GdCuW2O8 (P-1)

The starting structure is Materials Project mp-505194.

Method
VASP relaxed the atoms and the lattice in PBE+U, with PBE PAW potentials (O, Cu, Gd, W_sv), a 520 eV cutoff, Gaussian smearing of 0.05 eV, U = 6.2 eV on W d, U = 6 eV on Gd f and 4×4×4 k-points along the computed cell's own vectors. The spins are collinear and spin–orbit coupling is left out, so no moment has an orbital part. An atom's moment is the part within a sphere round it, so the atoms' moments needn't add up to the cell's. In a test, a search of spin orders like the one below ended with antiparallel spins for three in four known antiferromagnets, and with parallel ones for seven in eight ferromagnets.

Computing times, on virtual CPUs of a shared server
Method | k-points | Work | Runs | Total CPU time
PBE+U (VASP) | 4×4×4 | 1 cell of 24 atoms, relaxed | 4 | 28 h
A total includes any relaxation, mostly from another method's geometry, and further runs for band edges, spin states, other properties or references, whose cells and meshes can differ.

The PBE+U formation energy is against the pure elements, each relaxed by the same method but with no U on W. It includes the fitted corrections of Wang et al. (2021) that the Materials Project uses: −0.687 eV for each O and −4.438 eV for each W. In a test on known compounds, such values lay typically 0.05 eV per atom from measured enthalpies, and over 0.18 in one case of ten. It doesn't show whether the crystal is stable against other compounds.

Results
Net spin moment of the 24-atom cell: PBE+U gives 14.00 μB
Formation energy: PBE+U gives −2.369 eV/atom
Volume: PBE+U gives 13.19 Å³ per atom

In PBE+U the state given has parallel spins, and a gap at the computed k-points. Its spins started with sizes of 1 μB on Cu, 7 μB on Gd and 0.6 μB on W. The crystal was first relaxed from a start with parallel spins, and one other pattern of signs was then tried at that geometry. The first state is the one given. The other had antiparallel spins that cancel, and lay within 1 meV per atom of Gd of it, above or below. So small a difference leaves the true order open. The relaxation kept the symmetry of the atoms and their starting spins. Any distortions of under 0.02 Å were then averaged out.

Structure
The crystal is triclinic (P-1). Its 24-atom cell in JSON:
{"lattice_angstrom": [[7.1565, -0.0091, 0.0014], [-0.1232, 7.3857, 0.0109], [-3.2968, -3.0521, 5.9849]], "species": ["O", "O", "O", "O", "O", "O", "O", "O", "O", "O", "O", "O", "O", "O", "O", "O", "Cu", "Cu", "Gd", "Gd", "W", "W", "W", "W"], "fractional": [[0.616, 0.8161, 0.7373], [0.384, 0.1839, 0.2627], [0.4819, 0.8285, 0.0117], [0.5181, 0.1715, 0.9883], [0.133, 0.9818, 0.7997], [0.867, 0.0182, 0.2003], [0.2907, 0.9883, 0.5132], [0.7093, 0.0117, 0.4868], [0.1796, 0.6306, 0.5544], [0.8204, 0.3694, 0.4456], [0.8265, 0.6693, 0.227], [0.1735, 0.3307, 0.773], [0.9707, 0.6971, 0.9185], [0.0293, 0.3029, 0.0815], [0.4468, 0.5437, 0.2403], [0.5532, 0.4563, 0.7597], [0.2672, 0.6821, 0.0645], [0.7328, 0.3179, 0.9355], [0.8162, 0.7142, 0.5422], [0.1838, 0.2858, 0.4578], [0.3499, 0.8898, 0.7114], [0.6501, 0.1102, 0.2886], [0.7467, 0.709, 0.98], [0.2533, 0.291, 0.02]]}

Spin moments in μB, in the same order of atoms:
PBE+U: −0.01 −0.01 0.00 0.00 −0.01 −0.01 0.00 0.00 −0.01 −0.01 −0.01 −0.01 0.00 0.00 0.00 0.00 0.00 0.00 6.84 6.84 0.00 0.00 0.00 0.00